La6AlSn (P4/mmm)

La6AlSn was modelled from La6AlPb (P4/mmm; itself made from La3Pb by substitution) by replacing Pb by Sn.

Quantum ESPRESSO relaxed the cell in PBEsol, with PseudoDojo 0.4.1 norm-conserving PBEsol pseudopotentials, cutoffs of 90 Ry for the orbitals and 360 Ry for the density, and Gaussian smearing of 0.1 eV. A copy was also relaxed with the machine-learned potential PET-OMat-S and r2SCAN (VASP).

Computing times, on virtual CPUs of a shared server
Method | k-points | One run
PBEsol (Quantum ESPRESSO) | 8×8×4 | 18 min on 8 CPUs
r2SCAN (VASP) | 8×8×4 | not given
PET-OMat-S | n/a | under 1 s on 1 CPU
One run is the wall time to compute the 8-atom cell from scratch, at fixed geometry with those k-points, plus any analysis of its bands, orbitals and charges, which differs between methods.

The density of states is a broadened average over interpolated bands, and can be 20% or more from the value at the Fermi level itself.

data_La6AlSn
_symmetry_space_group_name_H-M 'P4/mmm'
_symmetry_Int_Tables_number 123
_cell_length_a 4.915
_cell_length_b 4.915
_cell_length_c 9.829
_cell_angle_alpha 90
_cell_angle_beta 90
_cell_angle_gamma 90
loop_
_atom_site_label
_atom_site_fract_x
_atom_site_fract_y
_atom_site_fract_z
Al1 0 0 0
La1 0 0.5 0.2469
La2 0.5 0.5 0
La3 0.5 0.5 0.5
Sn1 0 0 0.5

Property | Method and value
Formation energy (eV/atom) | PBEsol gives −0.361, PET-OMat-S gives −0.330, r2SCAN gives −0.392
Volume per atom (Å³) | PBEsol gives 29.68, PET-OMat-S gives 31.50, r2SCAN gives 31.63
Bulk modulus (GPa) | PET-OMat-S gives 39
Density of states at E_F (states/eV per atom) | PBEsol gives 1.37, r2SCAN gives 1.29
Shear modulus (GPa) | PET-OMat-S gives 19
Highest phonon at Γ (cm⁻¹) | PET-OMat-S gives 164

It has no band gap in PBEsol, and the states at the Fermi level are mainly La d.

At 0 K, local-orbital PBE in the program SIESTA finds no imaginary vibration at the zone centre, though PET-OMat-S finds a vibration that is very soft or unstable.